Relaxed structures: In4SbBi3

A uniaxial stress strained In4SbBi3 along [010]. Positive strain is tensile. Indices refer to the conventional cell of the ordered crystal (Amm2). On the tetragonal axes of the simpler crystal in which Sb and Bi aren't told apart, [010] is of the type <100>. The atoms and the rest of the lattice relaxed, so that the only stress is the imposed one.

In4SbBi3 (Amm2), relaxed in PBEsol (VASP):
{"group": "Amm2", "cell": {"a": 4.831, "b": 9.817, "c": 9.735}, "sites": [["Bi", "2a", 0, 0, 0.9489], ["Bi", "4e", 0.5, 0.2461, 0.0528], ["In", "2b", 0.5, 0, 0.2551], ["In", "2b", 0.5, 0, 0.7433], ["In", "4d", 0, 0.2479, 0.253], ["Sb", "2a", 0, 0, 0.441]]}

In4SbBi3 (Amm2), -1.6% uniaxial strain along [010], relaxed in PBEsol (VASP):
{"group": "Amm2", "cell": {"a": 4.881, "b": 9.662, "c": 9.774}, "sites": [["Bi", "2a", 0, 0, 0.9493], ["Bi", "4e", 0.5, 0.2471, 0.0528], ["In", "2b", 0.5, 0, 0.2573], ["In", "2b", 0.5, 0, 0.7477], ["In", "4d", 0, 0.2484, 0.2498], ["Sb", "2a", 0, 0, 0.4405]]}

In4SbBi3 (Amm2), -0.8% uniaxial strain along [010], relaxed in PBEsol (VASP):
{"group": "Amm2", "cell": {"a": 4.853, "b": 9.74, "c": 9.759}, "sites": [["Bi", "2a", 0, 0, 0.9492], ["Bi", "4e", 0.5, 0.2467, 0.0528], ["In", "2b", 0.5, 0, 0.256], ["In", "2b", 0.5, 0, 0.7456], ["In", "4d", 0, 0.2483, 0.2515], ["Sb", "2a", 0, 0, 0.4406]]}

In4SbBi3 (Amm2), +0.8% uniaxial strain along [010], relaxed in PBEsol (VASP):
{"group": "Amm2", "cell": {"a": 4.814, "b": 9.898, "c": 9.701}, "sites": [["Bi", "2a", 0, 0, 0.9486], ["Bi", "4e", 0.5, 0.2452, 0.0527], ["In", "2b", 0.5, 0, 0.2545], ["In", "2b", 0.5, 0, 0.7409], ["In", "4d", 0, 0.2476, 0.2545], ["Sb", "2a", 0, 0, 0.4415]]}

In4SbBi3 (Amm2), +1.6% uniaxial strain along [010], relaxed in PBEsol (VASP):
{"group": "Amm2", "cell": {"a": 4.795, "b": 9.976, "c": 9.67}, "sites": [["Bi", "2a", 0, 0, 0.9482], ["Bi", "4e", 0.5, 0.2441, 0.0527], ["In", "2b", 0.5, 0, 0.2541], ["In", "2b", 0.5, 0, 0.7382], ["In", "4d", 0, 0.2472, 0.2561], ["Sb", "2a", 0, 0, 0.442]]}

In4SbBi3 (Amm2), +1.6% uniaxial strain along [010], other dimensions held, relaxed in PBEsol (VASP):
{"group": "Amm2", "cell": {"a": 4.831, "b": 9.976, "c": 9.734}, "sites": [["Bi", "2a", 0, 0, 0.9472], ["Bi", "4e", 0.5, 0.244, 0.054], ["In", "2b", 0.5, 0, 0.2549], ["In", "2b", 0.5, 0, 0.7394], ["In", "4d", 0, 0.2473, 0.2551], ["Sb", "2a", 0, 0, 0.4404]]}
